Relaxed structures: W2Ta2S3Te3Se2

Superlattices of W2Ta2S3Te3Se2 and Nb2Ta2S3Te3Se2 were built with (0001) interfaces. Each has n planes of W and then n of Nb, and n was varied. Indices refer to the conventional cell of the ordered crystal (P3m1). Each stands free: its atoms and lattice relaxed, so the two kinds of layer share one in-plane lattice. The two pure crystals are given unstrained, in the same structure.

NbWTa2S3Te3Se2 (P3m1), 2 + 2 superlattice, relaxed in rVV10:
{"group": "P3m1", "cell": {"a": 3.494, "c": 52.803}, "sites": [["Nb", "1a", 0, 0, 0.186], ["Nb", "1a", 0, 0, 0.4439], ["S", "1a", 0, 0, 0.0309], ["S", "1a", 0, 0, 0.5309], ["S", "1b", "1/3", "2/3", 0.1569], ["S", "1b", "1/3", "2/3", 0.2151], ["S", "1b", "1/3", "2/3", 0.6577], ["S", "1b", "1/3", "2/3", 0.7144], ["Se", "1a", 0, 0, 0.3442], ["Se", "1a", 0, 0, 0.8446], ["Se", "1b", "1/3", "2/3", 0.4751], ["Se", "1b", "1/3", "2/3", 0.9729], ["Ta", "1b", "1/3", "2/3", 0.0585], ["Ta", "1b", "1/3", "2/3", 0.3128], ["Ta", "1b", "1/3", "2/3", 0.5584], ["Ta", "1b", "1/3", "2/3", 0.8133], ["Te", "1a", 0, 0, 0.0962], ["Te", "1a", 0, 0, 0.2754], ["Te", "1a", 0, 0, 0.596], ["Te", "1a", 0, 0, 0.7761], ["Te", "1b", "1/3", "2/3", 0.4063], ["Te", "1b", "1/3", "2/3", 0.9064], ["W", "1a", 0, 0, 0.686], ["W", "1a", 0, 0, 0.9421]]}
